Relaxed structures: LaCuPb

Biaxial strain was applied to LaCuPb in the (10-10) plane. Positive strain is tensile. The atoms and the rest of the lattice relaxed, so that the only stress is the imposed one.

LaCuPb (P63mc), relaxed in r2SCAN:
{"group": "P6_3mc", "cell": {"a": 4.698, "c": 7.989}, "sites": [["Cu", "2b", "1/3", "2/3", 0.1877], ["La", "2a", 0, 0, 0.4918], ["Pb", "2b", "1/3", "2/3", 0.7609]]}

LaCuPb (P63mc), -1.5% biaxial strain in the (10-10) plane, relaxed in r2SCAN:
{"group": "Cmc2_1", "cell": {"a": 4.628, "b": 8.235, "c": 7.869}, "sites": [["Cu", "4a", 0, 0.3358, 0.8148], ["La", "4a", 0, 0.0031, 0.0075], ["Pb", "4a", 0, 0.3317, 0.2373]]}

LaCuPb (P63mc), -1.5% biaxial strain in the (10-10) plane, relaxed in PBEsol:
{"group": "Cmc2_1", "cell": {"a": 4.608, "b": 8.2, "c": 7.612}, "sites": [["Cu", "4a", 0, 0.3359, 0.8181], ["La", "4a", 0, 0.0032, 0.0062], ["Pb", "4a", 0, 0.3316, 0.2354]]}

LaCuPb (P63mc), -1.5% biaxial strain in the (10-10) plane, relaxed in HSE06:
{"group": "Cmc2_1", "cell": {"a": 4.652, "b": 8.267, "c": 7.824}, "sites": [["Cu", "4a", 0, 0.3354, 0.8107], ["La", "4a", 0, 0.003, 0.0106], ["Pb", "4a", 0, 0.3321, 0.2384]]}

LaCuPb (P63mc), -0.75% biaxial strain in the (10-10) plane, relaxed in r2SCAN:
{"group": "Cmc2_1", "cell": {"a": 4.663, "b": 8.185, "c": 7.929}, "sites": [["Cu", "4a", 0, 0.3346, 0.8136], ["La", "4a", 0, 0.0016, 0.0078], ["Pb", "4a", 0, 0.3325, 0.2382]]}

LaCuPb (P63mc), -0.75% biaxial strain in the (10-10) plane, relaxed in PBEsol:
{"group": "Cmc2_1", "cell": {"a": 4.643, "b": 8.15, "c": 7.67}, "sites": [["Cu", "4a", 0, 0.3346, 0.8176], ["La", "4a", 0, 0.0016, 0.0062], ["Pb", "4a", 0, 0.3325, 0.2358]]}

LaCuPb (P63mc), -0.75% biaxial strain in the (10-10) plane, relaxed in HSE06:
{"group": "Cmc2_1", "cell": {"a": 4.687, "b": 8.222, "c": 7.884}, "sites": [["Cu", "4a", 0, 0.3344, 0.8093], ["La", "4a", 0, 0.0015, 0.011], ["Pb", "4a", 0, 0.3327, 0.2393]]}

LaCuPb (P63mc), +0.75% biaxial strain in the (10-10) plane, relaxed in r2SCAN:
{"group": "Cmc2_1", "cell": {"a": 4.733, "b": 8.092, "c": 8.049}, "sites": [["Cu", "4a", 0, 0.332, 0.6891], ["La", "4a", 0, 0.0015, 0.9913], ["Pb", "4a", 0, 0.3341, 0.26]]}

LaCuPb (P63mc), +0.75% biaxial strain in the (10-10) plane, relaxed in PBEsol:
{"group": "Cmc2_1", "cell": {"a": 4.713, "b": 8.056, "c": 7.786}, "sites": [["Cu", "4a", 0, 0.332, 0.8167], ["La", "4a", 0, 0.0017, 0.5063], ["Pb", "4a", 0, 0.3342, 0.2366]]}

LaCuPb (P63mc), +0.75% biaxial strain in the (10-10) plane, relaxed in HSE06:
{"group": "Cmc2_1", "cell": {"a": 4.758, "b": 8.138, "c": 8.003}, "sites": [["Cu", "4a", 0, 0.3323, 0.6934], ["La", "4a", 0, 0.0014, 0.988], ["Pb", "4a", 0, 0.3339, 0.2589]]}

LaCuPb (P63mc), +1.5% biaxial strain in the (10-10) plane, relaxed in r2SCAN:
{"group": "Cmc2_1", "cell": {"a": 4.769, "b": 8.048, "c": 8.108}, "sites": [["Cu", "4a", 0, 0.3305, 0.6904], ["La", "4a", 0, 0.0031, 0.9908], ["Pb", "4a", 0, 0.335, 0.2591]]}

LaCuPb (P63mc), +1.5% biaxial strain in the (10-10) plane, relaxed in PBEsol:
{"group": "Cmc2_1", "cell": {"a": 4.748, "b": 8.011, "c": 7.844}, "sites": [["Cu", "4a", 0, 0.3306, 0.6837], ["La", "4a", 0, 0.0033, 0.9936], ["Pb", "4a", 0, 0.335, 0.2631]]}

LaCuPb (P63mc), +1.5% biaxial strain in the (10-10) plane, relaxed in HSE06:
{"group": "Cmc2_1", "cell": {"a": 4.793, "b": 8.099, "c": 8.063}, "sites": [["Cu", "4a", 0, 0.3312, 0.6948], ["La", "4a", 0, 0.0028, 0.9875], ["Pb", "4a", 0, 0.3345, 0.2581]]}

LaCuPb (P63mc), +1.5% biaxial strain in the (10-10) plane, other dimensions held, relaxed in r2SCAN:
{"group": "Cmc2_1", "cell": {"a": 4.769, "b": 8.137, "c": 8.108}, "sites": [["Cu", "4a", 0, 0.3318, 0.6893], ["La", "4a", 0, 0.0017, 0.9913], ["Pb", "4a", 0, 0.3343, 0.2597]]}

LaCuPb (P63mc), +1.5% biaxial strain in the (10-10) plane, other dimensions held, relaxed in PBEsol:
{"group": "Cmc2_1", "cell": {"a": 4.748, "b": 8.102, "c": 7.844}, "sites": [["Cu", "4a", 0, 0.3319, 0.6829], ["La", "4a", 0, 0.0019, 0.994], ["Pb", "4a", 0, 0.3343, 0.2636]]}

LaCuPb (P63mc), +1.5% biaxial strain in the (10-10) plane, other dimensions held, relaxed in HSE06:
{"group": "Cmc2_1", "cell": {"a": 4.793, "b": 8.179, "c": 8.063}, "sites": [["Cu", "4a", 0, 0.3321, 0.6941], ["La", "4a", 0, 0.0017, 0.9878], ["Pb", "4a", 0, 0.334, 0.2586]]}
